Orthorhombic SrAg2AlSe4 from first principles

This crystal was built from BaAg2AlSe4 (I222) by replacing Ba by Sr.

PBEsol: plane-wave DFT (GPAW), gave the structure
PET-OMat-S: machine-learned potential, relaxed for itself
r2SCAN: meta-GGA DFT (VASP), relaxed for itself

Computing times, on virtual CPUs of a shared Intel Xeon server
Method | k-points | One run
PBEsol (GPAW) | 7×7×7 | 2.5 min on 4 CPUs
r2SCAN (VASP) | 7×7×7 | not given
PET-OMat-S | n/a | under 1 s on 1 CPU
One run is the wall time to compute the 8-atom cell from scratch, at fixed geometry with those k-points, plus any analysis of its bands, orbitals and charges, which differs between methods.

The density of states is a broadened average over interpolated bands, and can be 20% or more from the value at the Fermi level itself.

The crystal is orthorhombic (I222). Its primitive cell in JSON:
{"lattice_angstrom": [[-3.4879, 3.5138, 3.8868], [3.4879, -3.5138, 3.8868], [3.4879, 3.5138, -3.8868]], "species": ["Al", "Se", "Se", "Se", "Se", "Ag", "Ag", "Sr"], "fractional": [[0.5, 0.0, 0.5], [0.4673, 0.37, 0.4953], [0.8747, 0.972, 0.5047], [0.5327, 0.028, 0.9027], [0.1253, 0.63, 0.0973], [0.3093, 0.3093, 0.0], [0.6907, 0.6907, 0.0], [0.0, 0.5, 0.5]]}

Property | Method and value
Formation energy (eV/atom) | PBEsol gives −0.802, PET-OMat-S gives −0.833, r2SCAN gives −0.976
Volume per atom (Å³) | PBEsol gives 23.82, PET-OMat-S gives 25.30, r2SCAN gives 24.71
Bulk modulus (GPa) | PET-OMat-S gives 43
Density of states at E_F (states/eV per atom) | PBEsol gives 0.31, r2SCAN gives 0.32

It has no band gap in PBEsol, and the states at the Fermi level are mainly Se p and Ag d.

At 0 K, PET-OMat-S finds no imaginary vibration in a supercell of 64 atoms.